Relaxed structures: Cs2Sn2Cl3I3

In Cs2Sn2Cl3I3, every Sn atom was replaced by Ge or Pb. Each began in the structure of Cs2Sn2Cl3I3, and the atoms and the lattice relaxed within its symmetry.

Cs2Sn2Cl3I3 (P-4m2), unstable to distortion according to a learned potential, relaxed in PBEsol (ABINIT):
{"group": "P-4m2", "cell": {"a": 5.872, "c": 11.689}, "sites": [["Cl", "1d", 0, 0, 0.5], ["Cl", "2g", 0, 0.5, 0.7245], ["Cs", "1b", 0.5, 0.5, 0], ["Cs", "1c", 0.5, 0.5, 0.5], ["I", "1a", 0, 0, 0], ["I", "2g", 0, 0.5, 0.259], ["Sn", "2e", 0, 0, 0.2684]]}

Cs2Ge2Cl3I3 (P-4m2), unstable to distortion according to a learned potential, relaxed in PBEsol (ABINIT):
{"group": "P-4m2", "cell": {"a": 5.582, "c": 11.125}, "sites": [["Cl", "1d", 0, 0, 0.5], ["Cl", "2g", 0, 0.5, 0.7291], ["Cs", "1b", 0.5, 0.5, 0], ["Cs", "1c", 0.5, 0.5, 0.5], ["Ge", "2e", 0, 0, 0.2687], ["I", "1a", 0, 0, 0], ["I", "2g", 0, 0.5, 0.2594]]}

Cs2Pb2Cl3I3 (P-4m2), unstable to distortion according to a learned potential, relaxed in PBEsol (ABINIT):
{"group": "P-4m2", "cell": {"a": 5.974, "c": 11.935}, "sites": [["Cl", "1d", 0, 0, 0.5], ["Cl", "2g", 0, 0.5, 0.7179], ["Cs", "1b", 0.5, 0.5, 0], ["Cs", "1c", 0.5, 0.5, 0.5], ["I", "1a", 0, 0, 0], ["I", "2g", 0, 0.5, 0.2445], ["Pb", "2e", 0, 0, 0.2684]]}

Cs2Ge2Cl3I3 (P-4m2), held on the lattice of Cs2Sn2Cl3I3, relaxed in PBEsol (ABINIT):
{"group": "P-4m2", "cell": {"a": 5.872, "c": 11.689}, "sites": [["Cl", "1d", 0, 0, 0.5], ["Cl", "2g", 0, 0.5, 0.7178], ["Cs", "1b", 0.5, 0.5, 0], ["Cs", "1c", 0.5, 0.5, 0.5], ["Ge", "2e", 0, 0, 0.2762], ["I", "1a", 0, 0, 0], ["I", "2g", 0, 0.5, 0.2639]]}
